Relaxed structures: CoSi2

Hydrostatic pressure was applied to CoSi2. The atoms and the lattice relaxed at each pressure.

CoSi2 (Fm-3m), relaxed in LAK (VASP):
{"group": "Fm-3m", "cell": {"a": 5.345}, "sites": [["Co", "4a", 0, 0, 0], ["Si", "8c", 0.25, 0.25, 0.25]]}

CoSi2 (Fm-3m), relaxed in RPBE (SIESTA):
{"group": "Fm-3m", "cell": {"a": 5.399}, "sites": [["Co", "4a", 0, 0, 0], ["Si", "8c", 0.25, 0.25, 0.25]]}

CoSi2 (Fm-3m), at 1.5 GPa, relaxed in r2SCAN (VASP):
{"group": "Fm-3m", "cell": {"a": 5.3}, "sites": [["Co", "4a", 0, 0, 0], ["Si", "8c", 0.25, 0.25, 0.25]]}

CoSi2 (Fm-3m), at 1.5 GPa, relaxed in PBE (GPAW):
{"group": "Fm-3m", "cell": {"a": 5.357}, "sites": [["Co", "4a", 0, 0, 0], ["Si", "8c", 0.25, 0.25, 0.25]]}

CoSi2 (Fm-3m), at 1.5 GPa, relaxed in LAK (VASP):
{"group": "Fm-3m", "cell": {"a": 5.331}, "sites": [["Co", "4a", 0, 0, 0], ["Si", "8c", 0.25, 0.25, 0.25]]}

CoSi2 (Fm-3m), at 3 GPa, relaxed in r2SCAN (VASP):
{"group": "Fm-3m", "cell": {"a": 5.288}, "sites": [["Co", "4a", 0, 0, 0], ["Si", "8c", 0.25, 0.25, 0.25]]}

CoSi2 (Fm-3m), at 3 GPa, relaxed in PBE (GPAW):
{"group": "Fm-3m", "cell": {"a": 5.343}, "sites": [["Co", "4a", 0, 0, 0], ["Si", "8c", 0.25, 0.25, 0.25]]}

CoSi2 (Fm-3m), at 3 GPa, relaxed in LAK (VASP):
{"group": "Fm-3m", "cell": {"a": 5.317}, "sites": [["Co", "4a", 0, 0, 0], ["Si", "8c", 0.25, 0.25, 0.25]]}

CoSi2 (Fm-3m), at 4.5 GPa, relaxed in r2SCAN (VASP):
{"group": "Fm-3m", "cell": {"a": 5.275}, "sites": [["Co", "4a", 0, 0, 0], ["Si", "8c", 0.25, 0.25, 0.25]]}

CoSi2 (Fm-3m), at 4.5 GPa, relaxed in PBE (GPAW):
{"group": "Fm-3m", "cell": {"a": 5.329}, "sites": [["Co", "4a", 0, 0, 0], ["Si", "8c", 0.25, 0.25, 0.25]]}

CoSi2 (Fm-3m), at 4.5 GPa, relaxed in LAK (VASP):
{"group": "Fm-3m", "cell": {"a": 5.304}, "sites": [["Co", "4a", 0, 0, 0], ["Si", "8c", 0.25, 0.25, 0.25]]}

CoSi2 (Fm-3m), at 6 GPa, relaxed in r2SCAN (VASP):
{"group": "Fm-3m", "cell": {"a": 5.264}, "sites": [["Co", "4a", 0, 0, 0], ["Si", "8c", 0.25, 0.25, 0.25]]}

CoSi2 (Fm-3m), at 6 GPa, relaxed in PBE (GPAW):
{"group": "Fm-3m", "cell": {"a": 5.316}, "sites": [["Co", "4a", 0, 0, 0], ["Si", "8c", 0.25, 0.25, 0.25]]}

CoSi2 (Fm-3m), at 6 GPa, relaxed in LAK (VASP):
{"group": "Fm-3m", "cell": {"a": 5.291}, "sites": [["Co", "4a", 0, 0, 0], ["Si", "8c", 0.25, 0.25, 0.25]]}

CoSi2 (Fm-3m), at 6 GPa, relaxed in RPBE (SIESTA):
{"group": "Fm-3m", "cell": {"a": 5.341}, "sites": [["Co", "4a", 0, 0, 0], ["Si", "8c", 0.25, 0.25, 0.25]]}
